Os5Ir (Amm2)

Os5Ir was derived from Fe5Ir (Amm2) by replacing Fe by Os.

We optimised the atoms and lattice with plane-wave PBEsol in our DFT code, keeping the symmetry. We then ran the hybrid HSE06 (our DFT code) on the result. For comparison we relaxed it with the machine-learned potential PET-OMat-S.

Computing times, on virtual CPUs of a shared AMD EPYC server
Method | k-points | One run
PBEsol (our DFT code) | 15×10×15 | 2.8 min on 1 CPU
r2SCAN (VASP) | 15×10×15 | not given
TM (VASP) | 15×10×15 | not given
HSE06 (our DFT code) | 12×8×12 | 1.7 min on 12 CPUs
PET-OMat-S | n/a | under 1 s on 1 CPU
One run is the wall time to compute the 6-atom cell from scratch, at fixed geometry with those k-points, plus any analysis of its bands, orbitals and charges, which differs between methods.

HSE06 tends to make a metal's bands too wide and its moments too large, so a GGA is often nearer to measurement. The density of states is a broadened average over interpolated bands, and can be 20% or more from the value at the Fermi level itself.

data_Os5Ir
_symmetry_space_group_name_H-M 'Amm2'
_symmetry_Int_Tables_number 38
_cell_length_a 4.317
_cell_length_b 2.725
_cell_length_c 14.188
_cell_angle_alpha 90
_cell_angle_beta 90
_cell_angle_gamma 90
loop_
_atom_site_label
_atom_site_fract_x
_atom_site_fract_y
_atom_site_fract_z
Os1 0 0 0.0035
Os2 0 0 0.6709
Os3 0 0 0.3374
Os4 0.5 0 0.7827
Os5 0.5 0 0.4463
Ir1 0.5 0 0.1153

Formation energy (eV/atom): PBEsol gives −0.012, PET-OMat-S gives −0.007
Volume per atom (Å³): PBEsol gives 13.91, PET-OMat-S gives 14.37
Bulk modulus (GPa): PET-OMat-S gives 373
Density of states at E_F (states/eV per atom): PBEsol gives 0.57, HSE06 gives 0.47

It has no band gap in PBEsol, and the states at the Fermi level are mainly Os d. It has none in HSE06 either. r2SCAN in our DFT code has no result, as it relaxes the parent to another structure.

At 0 K, PET-OMat-S finds no imaginary vibration in a supercell of 48 atoms.